Relaxed structures: NiBrI

Biaxial strain was applied to NiBrI in the (0001) plane. Positive strain is tensile. The atoms and the rest of the lattice relaxed, so that the only stress is the imposed one.

NiBrI (R3m), -2% biaxial strain in the (0001) plane, spin-polarized, relaxed in rev-vdW-DF2 (VASP):
{"group": "R3m", "cell": {"a": 3.721, "c": 18.598}, "sites": [["Br", "3a", 0, 0, 0.2551], ["I", "3a", 0, 0, 0.7479], ["Ni", "3a", 0, 0, 0.9971]]}

NiBrI (R3m), -1% biaxial strain in the (0001) plane, spin-polarized, relaxed in rev-vdW-DF2 (VASP):
{"group": "R3m", "cell": {"a": 3.759, "c": 18.471}, "sites": [["Br", "3a", 0, 0, 0.2552], ["I", "3a", 0, 0, 0.7476], ["Ni", "3a", 0, 0, 0.9972]]}

NiBrI (R3m), +1% biaxial strain in the (0001) plane, spin-polarized, relaxed in rev-vdW-DF2 (VASP):
{"group": "R3m", "cell": {"a": 3.835, "c": 18.227}, "sites": [["Br", "3a", 0, 0, 0.2556], ["I", "3a", 0, 0, 0.747], ["Ni", "3a", 0, 0, 0.9974]]}

NiBrI (R3m), +2% biaxial strain in the (0001) plane, spin-polarized, relaxed in rev-vdW-DF2 (VASP):
{"group": "R3m", "cell": {"a": 3.873, "c": 18.109}, "sites": [["Br", "3a", 0, 0, 0.7443], ["I", "3a", 0, 0, 0.2532], ["Ni", "3a", 0, 0, 0.0025]]}

NiBrI (R3m), +2% biaxial strain in the (0001) plane, other dimensions held, spin-polarized, relaxed in rev-vdW-DF2 (VASP):
{"group": "R3m", "cell": {"a": 3.873, "c": 18.346}, "sites": [["Br", "3a", 0, 0, 0.7435], ["I", "3a", 0, 0, 0.254], ["Ni", "3a", 0, 0, 0.0025]]}
